Relaxed structures: In3Ga3N4Sb2

Biaxial strain was applied to In3Ga3N4Sb2 in the (100) plane. Positive strain is tensile. Indices refer to the conventional cell of the ordered crystal (Cm). The atoms and the rest of the lattice relaxed, so that the only stress is the imposed one.

In3Ga3N4Sb2 (Cm), unstable to distortion according to a learned potential, relaxed in PBEsol (VASP):
{"group": "Cm", "cell": {"a": 12.763, "b": 3.469, "c": 10.239, "beta": 110.03}, "sites": [["Ga", "2a", 0.0732, 0.5, 0.0267], ["Ga", "2a", 0.1166, 0.5, 0.7418], ["Ga", "2a", 0.473, 0.5, 0.4862], ["In", "2a", 0.1904, 0, 0.5008], ["In", "2a", 0.302, 0, 0.0186], ["In", "2a", 0.3917, 0.5, 0.7708], ["N", "2a", 0.0288, 0, 0.6892], ["N", "2a", 0.1885, 0.5, 0.9451], ["N", "2a", 0.22, 0.5, 0.6383], ["N", "2a", 0.4189, 0, 0.9018], ["Sb", "2a", 0.022, 0, 0.2048], ["Sb", "2a", 0.3229, 0, 0.3278]]}

In3Ga3N4Sb2 (Cm), unstable to distortion according to a learned potential, relaxed in r2SCAN+rVV10 (VASP):
{"group": "Cm", "cell": {"a": 12.758, "b": 3.478, "c": 10.29, "beta": 109.71}, "sites": [["Ga", "2a", 0.0254, 0, 0.511], ["Ga", "2a", 0.3829, 0, 0.2576], ["Ga", "2a", 0.4292, 0, 0.978], ["In", "2a", 0.1095, 0, 0.2299], ["In", "2a", 0.1983, 0.5, 0.9804], ["In", "2a", 0.3117, 0.5, 0.4985], ["N", "2a", 0.0831, 0.5, 0.1005], ["N", "2a", 0.2798, 0, 0.3614], ["N", "2a", 0.3114, 0, 0.0552], ["N", "2a", 0.471, 0.5, 0.3088], ["Sb", "2a", 0.1743, 0.5, 0.6658], ["Sb", "2a", 0.4755, 0.5, 0.8007]]}

In3Ga3N4Sb2 (Cm), -3% biaxial strain in the (100) plane, relaxed in PBEsol (VASP):
{"group": "Cm", "cell": {"a": 13.022, "b": 3.366, "c": 9.937, "beta": 109.15}, "sites": [["Ga", "2a", 0.0732, 0.5, 0.0281], ["Ga", "2a", 0.1169, 0.5, 0.7418], ["Ga", "2a", 0.4746, 0.5, 0.4818], ["In", "2a", 0.1896, 0, 0.4963], ["In", "2a", 0.3013, 0, 0.0202], ["In", "2a", 0.3907, 0.5, 0.7671], ["N", "2a", 0.0287, 0, 0.6884], ["N", "2a", 0.1878, 0.5, 0.9469], ["N", "2a", 0.2217, 0.5, 0.6402], ["N", "2a", 0.4207, 0, 0.9065], ["Sb", "2a", 0.0201, 0, 0.2087], ["Sb", "2a", 0.3227, 0, 0.3261]]}

In3Ga3N4Sb2 (Cm), -1.5% biaxial strain in the (100) plane, relaxed in PBEsol (VASP):
{"group": "Cm", "cell": {"a": 12.883, "b": 3.418, "c": 10.09, "beta": 109.57}, "sites": [["Ga", "2a", 0.0731, 0.5, 0.0275], ["Ga", "2a", 0.1167, 0.5, 0.7418], ["Ga", "2a", 0.4739, 0.5, 0.4837], ["In", "2a", 0.1902, 0, 0.4987], ["In", "2a", 0.3015, 0, 0.0196], ["In", "2a", 0.3913, 0.5, 0.7692], ["N", "2a", 0.0287, 0, 0.6886], ["N", "2a", 0.188, 0.5, 0.9459], ["N", "2a", 0.221, 0.5, 0.6392], ["N", "2a", 0.4197, 0, 0.9042], ["Sb", "2a", 0.021, 0, 0.2069], ["Sb", "2a", 0.3228, 0, 0.3267]]}

In3Ga3N4Sb2 (Cm), +1.5% biaxial strain in the (100) plane, relaxed in PBEsol (VASP):
{"group": "Cm", "cell": {"a": 12.635, "b": 3.522, "c": 10.398, "beta": 110.31}, "sites": [["Ga", "2a", 0.0724, 0.5, 0.0245], ["Ga", "2a", 0.1165, 0.5, 0.742], ["Ga", "2a", 0.4723, 0.5, 0.4898], ["In", "2a", 0.1905, 0, 0.5033], ["In", "2a", 0.3019, 0, 0.017], ["In", "2a", 0.3918, 0.5, 0.7723], ["N", "2a", 0.0289, 0, 0.6906], ["N", "2a", 0.1888, 0.5, 0.9439], ["N", "2a", 0.2191, 0.5, 0.6376], ["N", "2a", 0.4174, 0, 0.8988], ["Sb", "2a", 0.0242, 0, 0.202], ["Sb", "2a", 0.3242, 0, 0.3302]]}

In3Ga3N4Sb2 (Cm), +3% biaxial strain in the (100) plane, relaxed in PBEsol (VASP):
{"group": "Cm", "cell": {"a": 12.507, "b": 3.574, "c": 10.551, "beta": 110.59}, "sites": [["Ga", "2a", 0.0718, 0.5, 0.0221], ["Ga", "2a", 0.1162, 0.5, 0.7422], ["Ga", "2a", 0.4711, 0.5, 0.4936], ["In", "2a", 0.1908, 0, 0.5064], ["In", "2a", 0.3019, 0, 0.0146], ["In", "2a", 0.3918, 0.5, 0.7736], ["N", "2a", 0.0291, 0, 0.692], ["N", "2a", 0.1892, 0.5, 0.9425], ["N", "2a", 0.218, 0.5, 0.6373], ["N", "2a", 0.416, 0, 0.8955], ["Sb", "2a", 0.0271, 0, 0.1988], ["Sb", "2a", 0.325, 0, 0.3333]]}

In3Ga3N4Sb2 (Cm), +3% biaxial strain in the (100) plane, relaxed in r2SCAN+rVV10 (VASP):
{"group": "Cm", "cell": {"a": 12.543, "b": 3.584, "c": 10.583, "beta": 111.03}, "sites": [["Ga", "2a", 0.0314, 0, 0.5061], ["Ga", "2a", 0.384, 0, 0.2576], ["Ga", "2a", 0.4268, 0, 0.9809], ["In", "2a", 0.1089, 0, 0.2267], ["In", "2a", 0.1954, 0.5, 0.9841], ["In", "2a", 0.3154, 0.5, 0.4927], ["N", "2a", 0.0837, 0.5, 0.1053], ["N", "2a", 0.2827, 0, 0.3617], ["N", "2a", 0.3083, 0, 0.0573], ["N", "2a", 0.4719, 0.5, 0.3068], ["Sb", "2a", 0.1789, 0.5, 0.6631], ["Sb", "2a", 0.4645, 0.5, 0.8057]]}

In3Ga3N4Sb2 (Cm), +3% biaxial strain in the (100) plane, other dimensions held, relaxed in PBEsol (VASP):
{"group": "Cm", "cell": {"a": 12.81, "b": 3.574, "c": 10.551, "beta": 110.62}, "sites": [["Ga", "2a", 0.0711, 0.5, 0.0202], ["Ga", "2a", 0.1168, 0.5, 0.7424], ["Ga", "2a", 0.4722, 0.5, 0.4931], ["In", "2a", 0.1896, 0, 0.5068], ["In", "2a", 0.3017, 0, 0.0131], ["In", "2a", 0.3917, 0.5, 0.7713], ["N", "2a", 0.0293, 0, 0.692], ["N", "2a", 0.1885, 0.5, 0.9432], ["N", "2a", 0.2187, 0.5, 0.6396], ["N", "2a", 0.4169, 0, 0.8956], ["Sb", "2a", 0.026, 0, 0.1979], ["Sb", "2a", 0.3255, 0, 0.3369]]}
